Relaxed structures: Cu2CdSnTe4

In Cu2CdSnTe4, one Cd atom in 4 was replaced by Ca or Sr. All runs used one cell of 32 atoms, in which the atoms and the lattice relaxed.

Cu2CdSnTe4 (I-42m), relaxed in HSE06 (doubtful: the k-mesh, or the interpolation on it, may be too coarse):
{"group": "I-42m", "cell": {"a": 6.31, "c": 12.286}, "sites": [["Cd", "2a", 0, 0, 0], ["Cu", "4d", 0, 0.5, 0.25], ["Sn", "2b", 0, 0, 0.5], ["Te", "8i", 0.2453, 0.2453, 0.6395]]}

Cu2CdSnTe4 (I-42m), relaxed in HISS:
{"group": "I-42m", "cell": {"a": 6.252, "c": 12.328}, "sites": [["Cd", "2a", 0, 0, 0], ["Cu", "4d", 0, 0.5, 0.25], ["Sn", "2b", 0, 0, 0.5], ["Te", "8i", 0.2452, 0.2452, 0.6384]]}

Ca substituting for Cd in Cu2CdSnTe4 (I-42m), 1 in 4, relaxed in HSE06 (doubtful: the k-mesh, or the interpolation on it, may be too coarse):
{"group": "I-4m2", "cell": {"a": 9.001, "c": 24.541}, "sites": [["Ca", "2a", 0, 0, 0], ["Cd", "2b", 0, 0, 0.5], ["Cd", "2c", 0, 0.5, 0.25], ["Cd", "2d", 0, 0.5, 0.75], ["Cu", "16j", 0.2453, 0.2485, 0.6262], ["Sn", "4e", 0, 0, 0.2483], ["Sn", "4f", 0, 0.5, 0.0015], ["Te", "8i", 0, 0.2422, 0.3183], ["Te", "8i", 0, 0.2467, 0.8203], ["Te", "8i", 0, 0.2557, 0.5689], ["Te", "8i", 0, 0.2666, 0.0745]]}

Ca substituting for Cd in Cu2CdSnTe4 (I-42m), 1 in 4, relaxed in PBEsol (doubtful: the k-mesh, or the interpolation on it, may be too coarse):
{"group": "I-4m2", "cell": {"a": 8.868, "c": 24.419}, "sites": [["Ca", "2a", 0, 0, 0], ["Cd", "2b", 0, 0, 0.5], ["Cd", "2c", 0, 0.5, 0.25], ["Cd", "2d", 0, 0.5, 0.75], ["Cu", "16j", 0.2449, 0.2479, 0.6264], ["Sn", "4e", 0, 0, 0.2477], ["Sn", "4f", 0, 0.5, 0.0015], ["Te", "8i", 0, 0.2453, 0.3196], ["Te", "8i", 0, 0.2501, 0.5711], ["Te", "8i", 0, 0.2513, 0.8222], ["Te", "8i", 0, 0.2622, 0.0771]]}

Ca substituting for Cd in Cu2CdSnTe4 (I-42m), 1 in 4, relaxed in r2SCAN (doubtful: the k-mesh, or the interpolation on it, may be too coarse):
{"group": "I-4m2", "cell": {"a": 8.955, "c": 24.571}, "sites": [["Ca", "2a", 0, 0, 0], ["Cd", "2b", 0, 0, 0.5], ["Cd", "2c", 0, 0.5, 0.25], ["Cd", "2d", 0, 0.5, 0.75], ["Cu", "16j", 0.2453, 0.2483, 0.6263], ["Sn", "4e", 0, 0, 0.2481], ["Sn", "4f", 0, 0.5, 0.0015], ["Te", "8i", 0, 0.2437, 0.3192], ["Te", "8i", 0, 0.2487, 0.8214], ["Te", "8i", 0, 0.2535, 0.5702], ["Te", "8i", 0, 0.2643, 0.0756]]}

Ca substituting for Cd in Cu2CdSnTe4 (I-42m), 1 in 4, relaxed in HISS:
{"group": "I-4m2", "cell": {"a": 8.928, "c": 24.612}, "sites": [["Ca", "2a", 0, 0, 0], ["Cd", "2b", 0, 0, 0.5], ["Cd", "2c", 0, 0.5, 0.25], ["Cd", "2d", 0, 0.5, 0.75], ["Cu", "16j", 0.2448, 0.2483, 0.6263], ["Sn", "4e", 0, 0, 0.2482], ["Sn", "4f", 0, 0.5, 0.0017], ["Te", "8i", 0, 0.2419, 0.3176], ["Te", "8i", 0, 0.2466, 0.8198], ["Te", "8i", 0, 0.2559, 0.5683], ["Te", "8i", 0, 0.2673, 0.0743]]}

Sr substituting for Cd in Cu2CdSnTe4 (I-42m), 1 in 4, relaxed in HSE06 (doubtful: the k-mesh, or the interpolation on it, may be too coarse):
{"group": "I-4m2", "cell": {"a": 9.047, "c": 24.521}, "sites": [["Cd", "2b", 0, 0, 0.5], ["Cd", "2c", 0, 0.5, 0.25], ["Cd", "2d", 0, 0.5, 0.75], ["Cu", "16j", 0.2423, 0.2478, 0.6268], ["Sn", "4e", 0, 0, 0.2472], ["Sn", "4f", 0, 0.5, 0.0029], ["Sr", "2a", 0, 0, 0], ["Te", "8i", 0, 0.2403, 0.3174], ["Te", "8i", 0, 0.2476, 0.8207], ["Te", "8i", 0, 0.2566, 0.5683], ["Te", "8i", 0, 0.2736, 0.0781]]}

Sr substituting for Cd in Cu2CdSnTe4 (I-42m), 1 in 4, relaxed in PBEsol (doubtful: the k-mesh, or the interpolation on it, may be too coarse):
{"group": "I-4m2", "cell": {"a": 8.902, "c": 24.454}, "sites": [["Cd", "2b", 0, 0, 0.5], ["Cd", "2c", 0, 0.5, 0.25], ["Cd", "2d", 0, 0.5, 0.75], ["Cu", "16j", 0.2419, 0.2469, 0.6272], ["Sn", "4e", 0, 0, 0.2465], ["Sn", "4f", 0, 0.5, 0.0026], ["Sr", "2a", 0, 0, 0], ["Te", "8i", 0, 0.2432, 0.3186], ["Te", "8i", 0, 0.2504, 0.5707], ["Te", "8i", 0, 0.2524, 0.8225], ["Te", "8i", 0, 0.2698, 0.0808]]}

Sr substituting for Cd in Cu2CdSnTe4 (I-42m), 1 in 4, relaxed in r2SCAN (doubtful: the k-mesh, or the interpolation on it, may be too coarse):
{"group": "I-4m2", "cell": {"a": 9.0, "c": 24.567}, "sites": [["Cd", "2b", 0, 0, 0.5], ["Cd", "2c", 0, 0.5, 0.25], ["Cd", "2d", 0, 0.5, 0.75], ["Cu", "16j", 0.2422, 0.2474, 0.627], ["Sn", "4e", 0, 0, 0.2468], ["Sn", "4f", 0, 0.5, 0.0029], ["Sr", "2a", 0, 0, 0], ["Te", "8i", 0, 0.2414, 0.3181], ["Te", "8i", 0, 0.2498, 0.8217], ["Te", "8i", 0, 0.2541, 0.5696], ["Te", "8i", 0, 0.2717, 0.0793]]}

Sr substituting for Cd in Cu2CdSnTe4 (I-42m), 1 in 4, relaxed in HISS:
{"group": "I-4m2", "cell": {"a": 8.974, "c": 24.591}, "sites": [["Cd", "2b", 0, 0, 0.5], ["Cd", "2c", 0, 0.5, 0.25], ["Cd", "2d", 0, 0.5, 0.75], ["Cu", "16j", 0.2418, 0.2476, 0.6269], ["Sn", "4e", 0, 0, 0.2471], ["Sn", "4f", 0, 0.5, 0.003], ["Sr", "2a", 0, 0, 0], ["Te", "8i", 0, 0.24, 0.3168], ["Te", "8i", 0, 0.2475, 0.8201], ["Te", "8i", 0, 0.2568, 0.5676], ["Te", "8i", 0, 0.2742, 0.0778]]}
